Relaxed structures: Y3Fe2B2N3

In Y3Fe2B2N3, the spins of the Fe atoms were started parallel, alternating in sign from one plane of Fe to the next, or absent. Indices refer to the conventional cell of the ordered crystal (I4/mmm). The atoms, the lattice and the sizes of the moments relaxed in each state.

Y3Fe2B2N3 (I4/mmm), spins ferromagnetic, relaxed in r2SCAN (VASP):
{"group": "I4/mmm", "cell": {"a": 3.44, "c": 20.561}, "sites": [["B", "4e", 0, 0, 0.1857], ["Fe", "4d", 0, 0.5, 0.25], ["N", "2b", 0, 0, 0.5], ["N", "4e", 0, 0, 0.1141], ["Y", "2a", 0, 0, 0], ["Y", "4e", 0, 0, 0.3779]]}

Y3Fe2B2N3 (I4/mmm), spins alternating (101) planes, relaxed in PBEsol (Quantum ESPRESSO):
{"group": "I4/mmm", "cell": {"a": 3.407, "c": 20.185}, "sites": [["B", "4e", 0, 0, 0.1894], ["Fe", "4d", 0, 0.5, 0.25], ["N", "2b", 0, 0, 0.5], ["N", "4e", 0, 0, 0.1153], ["Y", "2a", 0, 0, 0], ["Y", "4e", 0, 0, 0.3777]]}

Y3Fe2B2N3 (I4/mmm), spins alternating (101) planes, relaxed in r2SCAN (VASP):
{"group": "I4/mmm", "cell": {"a": 3.445, "c": 20.456}, "sites": [["B", "4e", 0, 0, 0.187], ["Fe", "4d", 0, 0.5, 0.25], ["N", "2b", 0, 0, 0.5], ["N", "4e", 0, 0, 0.1144], ["Y", "2a", 0, 0, 0], ["Y", "4e", 0, 0, 0.3778]]}

Y3Fe2B2N3 (I4/mmm), no spin, relaxed in PBEsol (Quantum ESPRESSO):
{"group": "I4/mmm", "cell": {"a": 3.407, "c": 20.181}, "sites": [["B", "4e", 0, 0, 0.1895], ["Fe", "4d", 0, 0.5, 0.25], ["N", "2b", 0, 0, 0.5], ["N", "4e", 0, 0, 0.1153], ["Y", "2a", 0, 0, 0], ["Y", "4e", 0, 0, 0.3777]]}

Y3Fe2B2N3 (I4/mmm), no spin, relaxed in r2SCAN (VASP):
{"group": "I4/mmm", "cell": {"a": 3.43, "c": 20.338}, "sites": [["B", "4e", 0, 0, 0.1899], ["Fe", "4d", 0, 0.5, 0.25], ["N", "2b", 0, 0, 0.5], ["N", "4e", 0, 0, 0.1157], ["Y", "2a", 0, 0, 0], ["Y", "4e", 0, 0, 0.3774]]}
